Relaxed structures: SnSi5Ge6

In SnSi5Ge6, every Sn atom was replaced by Zr, Ta or Pb. Each began in the structure of SnSi5Ge6, and the atoms and the lattice relaxed within its symmetry.

SnSi5Ge6 (C222), relaxed in PBEsol (GPAW):
{"group": "C222", "cell": {"a": 5.644, "b": 16.923, "c": 5.644}, "sites": [["Ge", "4k", 0.25, 0.25, 0.2422], ["Ge", "8l", 0.2373, 0.4117, 0.7348], ["Si", "2c", 0, 0.5, 0.5], ["Si", "4g", 0, 0.3327, 0], ["Si", "4h", 0, 0.1703, 0.5], ["Sn", "2a", 0, 0, 0]]}

SnSi5Ge6 (C222), relaxed in LDA (VASP):
{"group": "C222", "cell": {"a": 5.615, "b": 16.836, "c": 5.616}, "sites": [["Ge", "4k", 0.25, 0.25, 0.242], ["Ge", "8l", 0.2369, 0.4116, 0.7344], ["Si", "2c", 0, 0.5, 0.5], ["Si", "4g", 0, 0.3327, 0], ["Si", "4h", 0, 0.1704, 0.5], ["Sn", "2a", 0, 0, 0]]}

SnSi5Ge6 (C222), relaxed in vdW-DF3-opt2 (Quantum ESPRESSO):
{"group": "C222", "cell": {"a": 5.647, "b": 16.933, "c": 5.648}, "sites": [["Ge", "4k", 0.25, 0.25, 0.2422], ["Ge", "8l", 0.237, 0.4117, 0.7347], ["Si", "2c", 0, 0.5, 0.5], ["Si", "4g", 0, 0.3326, 0], ["Si", "4h", 0, 0.1703, 0.5], ["Sn", "2a", 0, 0, 0]]}

ZrSi5Ge6 (C222), relaxed in PBEsol (GPAW):
{"group": "C222", "cell": {"a": 5.598, "b": 17.189, "c": 5.656}, "sites": [["Ge", "4k", 0.25, 0.25, 0.2383], ["Ge", "8l", 0.2393, 0.4095, 0.7323], ["Si", "2c", 0, 0.5, 0.5], ["Si", "4g", 0, 0.3329, 0], ["Si", "4h", 0, 0.1726, 0.5], ["Zr", "2a", 0, 0, 0]]}

TaSi5Ge6 (C222), relaxed in PBEsol (GPAW):
{"group": "C222", "cell": {"a": 5.576, "b": 17.005, "c": 5.616}, "sites": [["Ge", "4k", 0.25, 0.25, 0.2433], ["Ge", "8l", 0.2451, 0.4128, 0.7411], ["Si", "2c", 0, 0.5, 0.5], ["Si", "4g", 0, 0.333, 0], ["Si", "4h", 0, 0.1704, 0.5], ["Ta", "2a", 0, 0, 0]]}

PbSi5Ge6 (C222), relaxed in PBEsol (GPAW):
{"group": "C222", "cell": {"a": 5.666, "b": 17.002, "c": 5.669}, "sites": [["Ge", "4k", 0.25, 0.25, 0.24], ["Ge", "8l", 0.2336, 0.4103, 0.7304], ["Pb", "2a", 0, 0, 0], ["Si", "2c", 0, 0.5, 0.5], ["Si", "4g", 0, 0.3326, 0], ["Si", "4h", 0, 0.1713, 0.5]]}

PbSi5Ge6 (C222), relaxed in LDA (VASP):
{"group": "C222", "cell": {"a": 5.639, "b": 16.921, "c": 5.642}, "sites": [["Ge", "4k", 0.25, 0.25, 0.2395], ["Ge", "8l", 0.2328, 0.41, 0.7295], ["Pb", "2a", 0, 0, 0], ["Si", "2c", 0, 0.5, 0.5], ["Si", "4g", 0, 0.3326, 0], ["Si", "4h", 0, 0.1715, 0.5]]}

PbSi5Ge6 (C222), relaxed in vdW-DF3-opt2 (Quantum ESPRESSO):
{"group": "C222", "cell": {"a": 5.671, "b": 17.02, "c": 5.674}, "sites": [["Ge", "4k", 0.25, 0.25, 0.24], ["Ge", "8l", 0.2331, 0.4101, 0.7301], ["Pb", "2a", 0, 0, 0], ["Si", "2c", 0, 0.5, 0.5], ["Si", "4g", 0, 0.3325, 0], ["Si", "4h", 0, 0.1713, 0.5]]}
